In2SSe2 (Immm)

This crystal was derived from Sc2SSe2 (Immm) by replacing Sc by In.

How was it computed?
r2SCAN: meta-GGA DFT (VASP), gave the structure
HSE06: hybrid DFT (VASP), at the r2SCAN geometry
PBEsol: plane-wave DFT (VASP), relaxed for itself
RPA@r2SCAN: random-phase approximation (VASP), at the r2SCAN geometry

Computing times, on virtual CPUs of a shared Intel Xeon server
Method | k-points | One run
r2SCAN (VASP) | 9×9×9 | not given
r2SCAN (GPAW) | 9×9×9 | 4.8 min on 8 CPUs
PBEsol (VASP) | 9×9×9 | not given
SCAN (VASP) | 9×9×9 | not given
TASK (VASP) | 9×9×9 | not given
HSE06 (VASP) | 5×5×5 | not given
RPA@r2SCAN (VASP) | n/a | not given
One run is the wall time to compute the 5-atom cell from scratch, at fixed geometry with those k-points, plus any analysis of its bands, orbitals and charges, which differs between methods. The RPA's time for a cell covers about twenty starts of its program, on the primitive cell and several k-meshes, which count as one run.

A machine-learned potential finds that this structure, once disturbed, distorts and gains at least 99 meV per atom. The formation energy's elemental references include the S8 molecule. The RPA's numerical error is about 5 meV per atom in a crystal with a clear gap and 15 in one without, or at times three times that, so it doesn't resolve smaller differences. The density of states is a broadened average over interpolated bands, and can be 20% or more from the value at the Fermi level itself.

Where are the atoms?
The crystal is orthorhombic (Immm). Its primitive cell in POSCAR format:
In2SSe2
1.0
-3.816 0 0
0 5.6518 0
1.908 -2.8259 -5.8124
S In Se
1 2 2
Direct
0.5 0 0
0.8394 0.8394 0.6787
0.1606 0.1606 0.3213
0.1765 0.6765 0.3529
0.8235 0.3235 0.6471

What does the calculation predict?
Property | Method and value
Band gap (eV) | r2SCAN gives 0.29, HSE06 gives 0.62, PBEsol gives 0.00
Formation energy (eV/atom) | r2SCAN gives −0.604, PBEsol gives −0.432, RPA@r2SCAN gives −0.602
Volume per atom (Å³) | r2SCAN gives 25.07, PBEsol gives 24.52
Density of states at E_F (states/eV per atom) | PBEsol gives 0.16

What is known of its stability?
At 0 K, the machine-learned potential PET-OMat-S finds it unstable, with imaginary vibration at the zone centre (down to 56i cm⁻¹).